Relaxed structures: CoGe

Films of CoGe with (001) faces were cut to different thicknesses. Each has the bulk's composition, and bare surfaces. The in-plane lattice was held at the bulk's, and all atoms relaxed.

The (001) surface of CoGe (P213), 7.0 Å film, relaxed in PBE (GPAW):
12
Lattice="4.6389 0 0 0 4.6389 0 0 0 18.6944" pbc="T T F"
Ge 3.785 2.997 6.588
Co 3.003 0.659 6.81
Ge 0.712 0.711 7.208
Co 1.584 2.98 7.579
Co 3.996 3.977 8.873
Ge 3.074 1.648 8.969
Ge 1.565 3.967 9.726
Co 0.643 1.658 9.822
Co 3.055 0.661 11.115
Ge 3.927 3.031 11.486
Co 1.636 2.978 11.884
Ge 0.853 0.678 12.106

The (001) surface of CoGe (P213), 9.3 Å film, relaxed in PBE (GPAW):
16
Lattice="4.6389 0 0 0 4.6389 0 0 0 21.0125" pbc="T T F"
Ge 3.803 2.919 6.555
Co 3.029 0.573 6.794
Ge 0.737 0.632 7.18
Co 1.613 2.891 7.591
Co 4.024 3.913 8.842
Ge 3.105 1.56 8.935
Ge 1.589 3.915 9.726
Co 0.655 1.684 9.877
Co 2.974 0.635 11.136
Ge 3.909 3.044 11.286
Ge 0.786 0.759 12.077
Co 1.704 3.045 12.17
Co 3.933 4.067 13.422
Ge 3.056 1.687 13.833
Co 0.71 1.746 14.219
Ge 1.483 4.039 14.458

The (001) surface of CoGe (P213), 11.6 Å film, relaxed in PBE (GPAW):
20
Lattice="4.6389 0 0 0 4.6389 0 0 0 23.3307" pbc="T T F"
Ge 3.795 2.965 6.548
Co 3.03 0.621 6.779
Ge 0.739 0.683 7.19
Co 1.608 2.941 7.584
Co 4.006 3.961 8.838
Ge 3.093 1.602 8.929
Ge 1.576 3.959 9.721
Co 0.644 1.728 9.882
Co 2.948 0.683 11.142
Ge 3.892 3.108 11.247
Ge 0.747 0.789 12.084
Co 1.691 3.002 12.189
Co 3.995 4.047 13.449
Ge 3.063 1.64 13.609
Ge 1.546 3.922 14.401
Co 0.632 1.641 14.492
Co 3.031 0.621 15.746
Ge 3.9 3.002 16.14
Co 1.609 2.94 16.552
Ge 0.844 0.645 16.782

The (001) surface of CoGe (P213), 13.9 Å film, relaxed in PBE (GPAW):
24
Lattice="4.6389 0 0 0 4.6389 0 0 0 25.6488" pbc="T T F"
Ge 3.805 2.914 6.555
Co 3.036 0.57 6.779
Ge 0.744 0.635 7.188
Co 1.615 2.894 7.58
Co 4.006 3.912 8.837
Ge 3.096 1.553 8.93
Ge 1.579 3.915 9.719
Co 0.647 1.684 9.877
Co 2.957 0.635 11.145
Ge 3.9 3.065 11.245
Ge 0.752 0.743 12.078
Co 1.697 2.956 12.196
Co 4.016 4.002 13.453
Ge 3.071 1.576 13.571
Ge 1.58 3.894 14.404
Co 0.638 1.685 14.504
Co 2.967 0.635 15.772
Ge 3.899 3.043 15.93
Ge 0.776 0.766 16.719
Co 1.687 3.047 16.812
Co 3.934 4.064 18.069
Ge 3.064 1.685 18.461
Co 0.716 1.749 18.87
Ge 1.485 4.044 19.094
